Hexagonal Zr9V4Rh from first principles

The starting structure is that of Hf9Re4Co (P63/mmc), with Re replaced by V, Hf replaced by Zr, and Co replaced by Rh.

Method
VASP relaxed the atoms and the lattice in PBE, with PBE PAW potentials (V_pv, Zr_sv, Rh_pv), a 520 eV cutoff, Gaussian smearing of 0.1 eV and 4×4×3 k-points along the computed cell's own vectors. The spins are collinear and spin–orbit coupling is left out, so no moment has an orbital part. An atom's moment is the part within a sphere round it, so the atoms' moments needn't add up to the cell's.

Computing times, on virtual CPUs of a shared Intel Xeon server
Method | k-points | Work | Runs | Total CPU time
PBE (VASP) | 4×4×3 | 1 cell of 28 atoms, relaxed | 5 | 8.5 h
A total includes any relaxation, mostly from another method's geometry, and further runs for band edges, spin states, other properties or references, whose cells and meshes can differ.

The PBE formation energy is against the pure elements, each relaxed by the same method, and has no fitted corrections. In a test on known compounds, such values lay typically 0.05 eV per atom from measured enthalpies, and over 0.18 in one case of ten. It doesn't show whether the crystal is stable against other compounds.

Results
Property | Method and value
Net spin moment of the 28-atom cell | PBE gives 0.00 μB
Formation energy | PBE gives −0.084 eV/atom
Volume | PBE gives 19.93 Å³ per atom

In PBE the state given has no atom with a moment of 0.1 μB or more, and no gap or one of under 0.1 eV. Its spins started with sizes of 2.5 μB on V. The crystal was first relaxed from a start with parallel spins, and two other patterns of signs were then tried at that geometry. Both ended with much the same moments as the first. An order that wasn't tried may lie lower. The relaxation kept the symmetry of the atoms and their starting spins. Any distortions of under 0.02 Å were then averaged out.

Structure
The crystal is hexagonal, P63/mmc (No. 194), with a = 8.899 Å, c = 8.138 Å. These and the sites are of the conventional cell, and the computed one has 28 atoms.

Element | Site | Position | Spin moment in PBE (μB)
V | 6h | 0.2109, 0.1054, 1/4 | 0.00
V | 2a | 0, 0, 0 | 0.00
Zr | 12k | 0.1958, 0.3915, 0.0543 | 0.00
Zr | 6h | 0.5437, 0.0874, 1/4 | 0.00
Rh | 2c | 1/3, 2/3, 1/4 | 0.00